Relaxed structures: In

In pure In, every In atom was replaced by Al, Cu, Ag or Sn. Each began in the structure of In, and the atoms and the lattice relaxed within its symmetry.

Al (Fm-3m), relaxed in PBEsol+SOC (VASP):
{"group": "Fm-3m", "cell": {"a": 4.012}, "sites": [["Al", "4a", 0, 0, 0]]}

Cu (Fm-3m), relaxed in PBEsol+SOC (VASP):
{"group": "Fm-3m", "cell": {"a": 3.568}, "sites": [["Cu", "4a", 0, 0, 0]]}

Cu (Fm-3m), relaxed in r2SCAN+SOC (our DFT code):
{"group": "Fm-3m", "cell": {"a": 3.577}, "sites": [["Cu", "4a", 0, 0, 0]]}

Cu (Fm-3m), relaxed in LDA (CP2K):
{"group": "Fm-3m", "cell": {"a": 3.543}, "sites": [["Cu", "4a", 0, 0, 0]]}

Ag (Fm-3m), relaxed in PBEsol+SOC (VASP):
{"group": "Fm-3m", "cell": {"a": 4.049}, "sites": [["Ag", "4a", 0, 0, 0]]}

Sn (I4/mmm), relaxed in PBEsol+SOC (VASP):
{"group": "I4/mmm", "cell": {"a": 3.498, "c": 4.315}, "sites": [["Sn", "2a", 0, 0, 0]]}

Sn (I4/mmm), relaxed in r2SCAN+SOC (our DFT code):
{"group": "I4/mmm", "cell": {"a": 3.533, "c": 4.361}, "sites": [["Sn", "2a", 0, 0, 0]]}
